Tetragonal Ti2TaRh3 from first principles

This crystal was derived from Ti2NbRh3 (P4/mmm) by replacing Nb by Ta.

How was it computed?
The geometry is from r2SCAN (500 eV cutoff) under symmetry constraints. Values from the hybrid HSE06 follow a separate relaxation.

Computing times, on virtual CPUs of a shared Intel Xeon server
Method | k-points | One run
r2SCAN | 12×12×3 | 60 s on 1 CPU
r2SCAN+SOC | 12×12×3 | 2.7 min on 2 CPUs
HSEsol | 10×10×3 | 55 s on 4 CPUs
HSE06 | 10×10×3 | 55 s on 4 CPUs
One run is the wall time to compute the 6-atom cell from scratch, at fixed geometry with those k-points, plus any analysis of its bands, orbitals and charges, which differs between methods.

The plasma energy is the unscreened one, from the bands' slopes on the Fermi surface, which was sampled on a fine grid of its own, and not on the k-mesh. It is not the plasmon's energy, which is shifted by transitions between bands. Among metals that have been measured, Drude fits to optical data mostly come within 10% of such values for simple and noble metals. They are up to about 40% lower for transition metals and their compounds, and lower still for strongly correlated ones. The mean over directions is a root mean square. Spin-orbit coupling can matter with Ta: in tests on metals with 5d elements, it lowered the plasma energy by 5% typically and 17% at most. The product ρλ of resistivity and mean free path follows from the Fermi surface alone, which was sampled on a fine grid of its own, and not on the k-mesh. It assumes one mean free path λ for all electrons, and gives neither ρ nor λ by itself. The smaller it is, the less resistivity a thin film's or wire's surfaces add. As a guide to real films it is rough: among metals that have been measured, fits to resistivity against thickness match it for some, and are larger for most, at times tenfold. The mean over directions is a harmonic one. Spin-orbit coupling can matter with Ta: in tests on W and Pt, it raised ρλ by 10 to 25%. HSE06 tends to make a metal's bands too wide and its moments too large, so a GGA is often nearer to measurement.

Where are the atoms?
The crystal is tetragonal (P4/mmm). Its primitive cell in JSON:
{"lattice_angstrom": [[2.9125, 0.0, 0.0], [0.0, 2.9125, 0.0], [0.0, 0.0, 10.6066]], "species": ["Ti", "Ti", "Ta", "Rh", "Rh", "Rh"], "fractional": [[0.0, 0.0, 0.3383], [0.0, 0.0, 0.6617], [0.0, 0.0, 0.0], [0.5, 0.5, 0.5], [0.5, 0.5, 0.182], [0.5, 0.5, 0.818]]}

What does the calculation predict?
Formation energy (eV/atom): r2SCAN gives −0.698, HSE06 gives −0.823
Volume per atom (Å³): r2SCAN gives 15.00, HSE06 gives 14.87
Drude plasma energy (mean over directions), in eV: r2SCAN gives 5.07
Resistivity times mean free path, ρλ (mean over directions), in 10⁻¹⁶ Ω m²: r2SCAN gives 8.19

It has no band gap in r2SCAN, and the states at the Fermi level are mainly Ti d and Rh d. It has none in HSEsol or HSE06 either.

What is known of its stability?
At 0 K, PBEsol in a DFT program finds an imaginary vibration in a supercell of 300 atoms, which may only come from too few k-points.